Relaxed structures: Pt7Sb

One point defect at a time was put into Pt7Sb: Pt-on-Sb antisite; Pt vacancy (next to 12 Pt); Pt vacancy (next to 10 Pt and 2 Sb). The perfect cell has 32 atoms. Its lattice was held, and the atoms relaxed.

Pt7Sb (Fm-3m), relaxed in r2SCAN (VASP):
{"group": "Fm-3m", "cell": {"a": 7.99}, "sites": [["Pt", "4b", 0, 0, 0.5], ["Pt", "24d", 0, 0.25, 0.25], ["Sb", "4a", 0, 0, 0]]}

A neutral Pt-on-Sb antisite in Pt7Sb (Fm-3m), 32-atom cell, relaxed in r2SCAN (VASP):
{"group": "Pm-3m", "cell": {"a": 7.99}, "sites": [["Pt", "1a", 0, 0, 0], ["Pt", "1b", 0.5, 0.5, 0.5], ["Pt", "3d", 0, 0, 0.5], ["Pt", "12i", 0, 0.2493, 0.2493], ["Pt", "12j", 0.2499, 0.2499, 0.5], ["Sb", "3c", 0, 0.5, 0.5]]}

A neutral Pt-on-Sb antisite in Pt7Sb (Fm-3m), 32-atom cell, relaxed in PBEsol (VASP):
{"group": "Pm-3m", "cell": {"a": 7.941}, "sites": [["Pt", "1a", 0, 0, 0], ["Pt", "1b", 0.5, 0.5, 0.5], ["Pt", "3d", 0, 0, 0.5], ["Pt", "12i", 0, 0.2489, 0.2489], ["Pt", "12j", 0.2498, 0.2498, 0.5], ["Sb", "3c", 0, 0.5, 0.5]]}

A neutral Pt vacancy (next to 12 Pt) in Pt7Sb (Fm-3m), 32-atom cell, relaxed in r2SCAN (VASP):
{"group": "Pm-3m", "cell": {"a": 7.99}, "sites": [["Pt", "3d", 0, 0, 0.5], ["Pt", "12i", 0, 0.2513, 0.2513], ["Pt", "12j", 0.2546, 0.2546, 0.5], ["Sb", "1a", 0, 0, 0], ["Sb", "3c", 0, 0.5, 0.5]]}

A neutral Pt vacancy (next to 12 Pt) in Pt7Sb (Fm-3m), 32-atom cell, relaxed in PBEsol (VASP):
{"group": "Pm-3m", "cell": {"a": 7.941}, "sites": [["Pt", "3d", 0, 0, 0.5], ["Pt", "12i", 0, 0.2512, 0.2512], ["Pt", "12j", 0.2543, 0.2543, 0.5], ["Sb", "1a", 0, 0, 0], ["Sb", "3c", 0, 0.5, 0.5]]}

A neutral Pt vacancy (next to 10 Pt and 2 Sb) in Pt7Sb (Fm-3m), 32-atom cell, relaxed in r2SCAN (VASP):
{"group": "Cmmm", "cell": {"a": 11.3, "b": 11.3, "c": 7.99}, "sites": [["Pt", "2a", 0, 0, 0], ["Pt", "2c", 0, 0.5, 0.5], ["Pt", "2d", 0, 0, 0.5], ["Pt", "4e", 0.25, 0.25, 0], ["Pt", "4f", 0.25, 0.25, 0.5], ["Pt", "4g", 0.2453, 0.5, 0], ["Pt", "4j", 0, 0.2518, 0.5], ["Pt", "16r", 0.1229, 0.3765, 0.2445], ["Pt", "16r", 0.1257, 0.1253, 0.2482], ["Sb", "4h", 0.2482, 0, 0.5], ["Sb", "4i", 0, 0.2647, 0]]}

A neutral Pt vacancy (next to 10 Pt and 2 Sb) in Pt7Sb (Fm-3m), 32-atom cell, relaxed in PBEsol (VASP):
{"group": "Cmmm", "cell": {"a": 11.23, "b": 11.23, "c": 7.941}, "sites": [["Pt", "2a", 0, 0, 0], ["Pt", "2c", 0, 0.5, 0.5], ["Pt", "2d", 0, 0, 0.5], ["Pt", "4e", 0.25, 0.25, 0], ["Pt", "4f", 0.25, 0.25, 0.5], ["Pt", "4g", 0.2458, 0.5, 0], ["Pt", "4j", 0, 0.2513, 0.5], ["Pt", "16r", 0.1233, 0.3766, 0.2457], ["Pt", "16r", 0.1253, 0.1255, 0.2477], ["Sb", "4h", 0.2483, 0, 0.5], ["Sb", "4i", 0, 0.2651, 0]]}
